Relaxed structures: SrCuSF

In SrCuSF, one F atom in 8 was replaced by Se or Br. All runs used one cell of 32 atoms, in which the atoms and the lattice relaxed.

SrCuSF (P4/nmm), relaxed in r2SCAN+D3(BJ)-ATM:
{"group": "P4/nmm", "origin": 2, "cell": {"a": 3.917, "c": 8.618}, "sites": [["Cu", "2a", 0.25, 0.75, 0], ["F", "2b", 0.25, 0.75, 0.5], ["S", "2c", 0.25, 0.25, 0.839], ["Sr", "2c", 0.25, 0.25, 0.3303]]}

Se substituting for F in SrCuSF (P4/nmm), 1 in 8, spin-polarized, relaxed in r2SCAN:
{"group": "I-4m2", "cell": {"a": 8.056, "c": 17.631}, "sites": [["Cu", "2c", 0, 0.5, 0.25], ["Cu", "2d", 0, 0.5, 0.75], ["Cu", "4e", 0, 0, 0.2446], ["Cu", "8h", 0.2453, 0.2547, 0.75], ["F", "2b", 0, 0, 0.5], ["F", "4f", 0, 0.5, 0.5024], ["F", "8g", 0.2341, 0.2341, 0.5], ["S", "8i", 0, 0.2472, 0.3245], ["S", "8i", 0, 0.253, 0.8251], ["Se", "2a", 0, 0, 0], ["Sr", "8i", 0, 0.248, 0.5825], ["Sr", "8i", 0, 0.2758, 0.0897]]}

Se substituting for F in SrCuSF (P4/nmm), 1 in 8, spin-polarized, relaxed in PBEsol:
{"group": "I-4m2", "cell": {"a": 7.97, "c": 17.381}, "sites": [["Cu", "2c", 0, 0.5, 0.25], ["Cu", "2d", 0, 0.5, 0.75], ["Cu", "4e", 0, 0, 0.2458], ["Cu", "8h", 0.2449, 0.2551, 0.75], ["F", "2b", 0, 0, 0.5], ["F", "4f", 0, 0.5, 0.5016], ["F", "8g", 0.235, 0.235, 0.5], ["S", "8i", 0, 0.2467, 0.3242], ["S", "8i", 0, 0.2524, 0.8263], ["Se", "2a", 0, 0, 0], ["Sr", "8i", 0, 0.2486, 0.583], ["Sr", "8i", 0, 0.2754, 0.0912]]}

Se substituting for F in SrCuSF (P4/nmm), 1 in 8, spin-polarized, relaxed in r2SCAN+D3(BJ)-ATM:
{"group": "I-4m2", "cell": {"a": 8.016, "c": 17.521}, "sites": [["Cu", "2c", 0, 0.5, 0.25], ["Cu", "2d", 0, 0.5, 0.75], ["Cu", "4e", 0, 0, 0.2446], ["Cu", "8h", 0.2451, 0.2549, 0.75], ["F", "2b", 0, 0, 0.5], ["F", "4f", 0, 0.5, 0.5026], ["F", "8g", 0.2344, 0.2344, 0.5], ["S", "8i", 0, 0.2468, 0.3247], ["S", "8i", 0, 0.253, 0.8258], ["Se", "2a", 0, 0, 0], ["Sr", "8i", 0, 0.248, 0.5829], ["Sr", "8i", 0, 0.276, 0.09]]}

Br substituting for F in SrCuSF (P4/nmm), 1 in 8, relaxed in r2SCAN:
{"group": "I-4m2", "cell": {"a": 8.004, "c": 17.596}, "sites": [["Br", "2a", 0, 0, 0], ["Cu", "2c", 0, 0.5, 0.25], ["Cu", "2d", 0, 0.5, 0.75], ["Cu", "4e", 0, 0, 0.2471], ["Cu", "8h", 0.2398, 0.2602, 0.75], ["F", "2b", 0, 0, 0.5], ["F", "4f", 0, 0.5, 0.0037], ["F", "8g", 0.2415, 0.2415, 0.5], ["S", "8i", 0, 0.2468, 0.3248], ["S", "8i", 0, 0.2519, 0.8296], ["Sr", "8i", 0, 0.2516, 0.5815], ["Sr", "8i", 0, 0.275, 0.0964]]}

Br substituting for F in SrCuSF (P4/nmm), 1 in 8, relaxed in PBEsol:
{"group": "I-4m2", "cell": {"a": 7.921, "c": 17.369}, "sites": [["Br", "2a", 0, 0, 0], ["Cu", "2c", 0, 0.5, 0.25], ["Cu", "2d", 0, 0.5, 0.75], ["Cu", "4e", 0, 0, 0.247], ["Cu", "8h", 0.2412, 0.2588, 0.75], ["F", "2b", 0, 0, 0.5], ["F", "4f", 0, 0.5, 0.0038], ["F", "8g", 0.2419, 0.2419, 0.5], ["S", "8i", 0, 0.2463, 0.3247], ["S", "8i", 0, 0.2518, 0.8298], ["Sr", "8i", 0, 0.2518, 0.5822], ["Sr", "8i", 0, 0.2746, 0.0973]]}

Br substituting for F in SrCuSF (P4/nmm), 1 in 8, relaxed in r2SCAN+D3(BJ)-ATM:
{"group": "I-4m2", "cell": {"a": 7.964, "c": 17.503}, "sites": [["Br", "2a", 0, 0, 0], ["Cu", "2c", 0, 0.5, 0.25], ["Cu", "2d", 0, 0.5, 0.75], ["Cu", "4e", 0, 0, 0.2467], ["Cu", "8h", 0.2404, 0.2596, 0.75], ["F", "2b", 0, 0, 0.5], ["F", "4f", 0, 0.5, 0.0033], ["F", "8g", 0.2417, 0.2417, 0.5], ["S", "8i", 0, 0.2464, 0.3251], ["S", "8i", 0, 0.2519, 0.83], ["Sr", "8i", 0, 0.2515, 0.582], ["Sr", "8i", 0, 0.2751, 0.0964]]}
